Relaxed structures: ScZr2In3

Films of ScZr2In3 were cut with (010) or (100) faces. Each has the bulk's composition, and bare surfaces. Indices refer to the conventional cell of the ordered crystal (Cmmm). On the tetragonal axes of the simpler crystal in which Sc and Zr aren't told apart, (010) is of the type {110} and (100) is of the type {110}. The in-plane lattice was held at the bulk's, and all atoms relaxed.

The (010) surface of ScZr2In3 (Cmmm), 13.3 Å film, relaxed in r2SCAN:
12
Lattice="4.4073 0 0 0 4.4601 0 0 0 24.0501" pbc="T T F"
In 2.204 2.23 6.322
Zr 0 0 6.478
In 2.204 0 8.629
Sc 0 2.23 8.702
Zr 0 0 10.923
In 2.204 2.23 10.896
Zr 0 2.23 13.127
In 2.204 0 13.154
Sc 0 0 15.348
In 2.204 2.23 15.422
Zr 0 2.23 17.572
In 2.204 0 17.728

The (010) surface of ScZr2In3 (Cmmm), 13.3 Å film, relaxed in PBEsol:
12
Lattice="4.3527 0 0 0 4.4144 0 0 0 24.0501" pbc="T T F"
In 2.176 2.207 6.377
Zr 0 0 6.543
In 2.176 0 8.668
Sc 0 2.207 8.732
Zr 0 0 10.929
In 2.176 2.207 10.909
In 2.176 0 13.141
Zr 0 2.207 13.121
Sc 0 0 15.318
In 2.176 2.207 15.382
Zr 0 2.207 17.507
In 2.176 0 17.673

The (100) surface of ScZr2In3 (Cmmm), 13.2 Å film, relaxed in r2SCAN:
36
Lattice="13.4143 0 0 0 4.4073 0 0 0 24.0138" pbc="T T F"
Sc 6.707 0 6.376
In 0 2.204 6.399
In 4.422 2.204 6.359
In 8.992 2.204 6.359
Zr 2.277 0 6.509
Zr 11.137 0 6.509
In 6.707 2.204 8.539
In 2.225 2.204 8.65
In 11.19 2.204 8.65
Zr 4.46 0 8.671
Zr 8.954 0 8.671
Sc 0 0 8.764
Sc 6.707 0 10.838
Zr 2.246 0 10.935
Zr 11.168 0 10.935
In 0 2.204 10.945
In 4.471 2.204 10.87
In 8.943 2.204 10.87
Zr 4.461 0 13.078
Zr 8.954 0 13.078
In 2.236 2.204 13.144
In 6.707 2.204 13.069
In 11.179 2.204 13.144
Sc 0 0 13.176
Sc 6.707 0 15.25
Zr 2.247 0 15.342
Zr 11.167 0 15.342
In 4.483 2.204 15.364
In 8.932 2.204 15.364
In 0 2.204 15.475
Zr 4.43 0 17.505
Zr 8.984 0 17.505
Sc 0 0 17.637
In 6.707 2.204 17.614
In 2.285 2.204 17.655
In 11.129 2.204 17.655

The (100) surface of ScZr2In3 (Cmmm), 13.2 Å film, relaxed in PBEsol:
36
Lattice="13.2894 0 0 0 4.3527 0 0 0 24.0138" pbc="T T F"
In 0 2.176 6.438
In 4.375 2.176 6.419
In 8.914 2.176 6.419
Sc 6.645 0 6.46
Zr 2.243 0 6.566
Zr 11.046 0 6.566
In 6.645 2.176 8.597
Zr 4.427 0 8.712
Zr 8.862 0 8.712
In 2.206 2.176 8.685
In 11.084 2.176 8.685
Sc 0 0 8.774
Zr 2.223 0 10.935
Sc 6.645 0 10.87
Zr 11.067 0 10.935
In 0 2.176 10.941
In 4.429 2.176 10.889
In 8.86 2.176 10.889
Sc 0 0 13.144
Zr 4.422 0 13.079
Zr 8.867 0 13.079
In 2.215 2.176 13.125
In 6.645 2.176 13.073
In 11.074 2.176 13.125
Sc 6.645 0 15.24
Zr 2.217 0 15.302
Zr 11.072 0 15.302
In 4.439 2.176 15.328
In 8.85 2.176 15.328
In 0 2.176 15.417
Zr 4.402 0 17.448
Zr 8.888 0 17.448
Sc 0 0 17.553
In 2.269 2.176 17.595
In 6.645 2.176 17.576
In 11.02 2.176 17.595
